Relaxed structures: Cr2InS4

In Cr2InS4, one Cr atom in 8 was replaced by V or Cu. All runs used one cell of 28 atoms, in which the atoms and the lattice relaxed.

Cr2InS4 (I41/amd), spin-polarized, relaxed in r2SCAN:
{"group": "I4_1/amd", "origin": 2, "cell": {"a": 7.343, "c": 10.383}, "sites": [["Cr", "8c", 0, 0, 0], ["In", "4b", 0, 0.25, 0.375], ["S", "16h", 0, 0.0285, 0.7642]]}

V substituting for Cr in Cr2InS4 (I41/amd), 1 in 8, spin-polarized, relaxed in r2SCAN:
{"group": "P2/m", "cell": {"a": 7.359, "b": 7.34, "c": 10.353, "beta": 90.17}, "sites": [["Cr", "1b", 0, 0.5, 0], ["Cr", "1e", 0.5, 0.5, 0], ["Cr", "1g", 0.5, 0, 0.5], ["Cr", "4o", 0.2509, 0.2502, 0.2496], ["In", "2m", 0.2487, 0, 0.8744], ["In", "2n", 0.25, 0.5, 0.6242], ["S", "2m", 0.0323, 0, 0.2606], ["S", "2m", 0.4726, 0, 0.2635], ["S", "2n", 0.0284, 0.5, 0.2366], ["S", "2n", 0.4727, 0.5, 0.2345], ["S", "4o", 0.2506, 0.2793, 0.0135], ["S", "4o", 0.254, 0.2233, 0.4848], ["V", "1c", 0, 0, 0.5]]}

V substituting for Cr in Cr2InS4 (I41/amd), 1 in 8, spin-polarized, relaxed in PBEsol:
{"group": "P2/m", "cell": {"a": 7.23, "b": 7.213, "c": 10.203, "beta": 90.25}, "sites": [["Cr", "1b", 0, 0.5, 0], ["Cr", "1e", 0.5, 0.5, 0], ["Cr", "1g", 0.5, 0, 0.5], ["Cr", "4o", 0.2515, 0.2509, 0.249], ["In", "2m", 0.2495, 0, 0.8742], ["In", "2n", 0.2489, 0.5, 0.6243], ["S", "2m", 0.0363, 0, 0.2633], ["S", "2m", 0.4679, 0, 0.2659], ["S", "2n", 0.0336, 0.5, 0.2333], ["S", "2n", 0.4688, 0.5, 0.2325], ["S", "4o", 0.2506, 0.2838, 0.0154], ["S", "4o", 0.253, 0.219, 0.4821], ["V", "1c", 0, 0, 0.5]]}

Cu substituting for Cr in Cr2InS4 (I41/amd), 1 in 8, spin-polarized, relaxed in r2SCAN:
{"group": "P2/m", "cell": {"a": 7.305, "b": 7.353, "c": 10.277, "beta": 90.49}, "sites": [["Cr", "1d", 0.5, 0, 0], ["Cr", "1f", 0, 0.5, 0.5], ["Cr", "1h", 0.5, 0.5, 0.5], ["Cr", "4o", 0.2491, 0.2505, 0.2492], ["Cu", "1a", 0, 0, 0], ["In", "2m", 0.2425, 0, 0.6234], ["In", "2n", 0.2606, 0.5, 0.8843], ["S", "2m", 0.0331, 0, 0.2411], ["S", "2m", 0.4729, 0, 0.238], ["S", "2n", 0.0228, 0.5, 0.2608], ["S", "2n", 0.4698, 0.5, 0.2648], ["S", "4o", 0.2513, 0.2809, 0.4857], ["S", "4o", 0.2529, 0.2201, 0.0148]]}

Cu substituting for Cr in Cr2InS4 (I41/amd), 1 in 8, spin-polarized, relaxed in PBEsol:
{"group": "P2/m", "cell": {"a": 7.176, "b": 7.218, "c": 10.169, "beta": 90.28}, "sites": [["Cr", "1d", 0.5, 0, 0], ["Cr", "1f", 0, 0.5, 0.5], ["Cr", "1h", 0.5, 0.5, 0.5], ["Cr", "4o", 0.2512, 0.2507, 0.2506], ["Cu", "1a", 0, 0, 0], ["In", "2m", 0.2415, 0, 0.6231], ["In", "2n", 0.2586, 0.5, 0.8843], ["S", "2m", 0.038, 0, 0.2387], ["S", "2m", 0.4709, 0, 0.2356], ["S", "2n", 0.0287, 0.5, 0.264], ["S", "2n", 0.4681, 0.5, 0.2673], ["S", "4o", 0.2509, 0.2842, 0.4838], ["S", "4o", 0.253, 0.2167, 0.019]]}
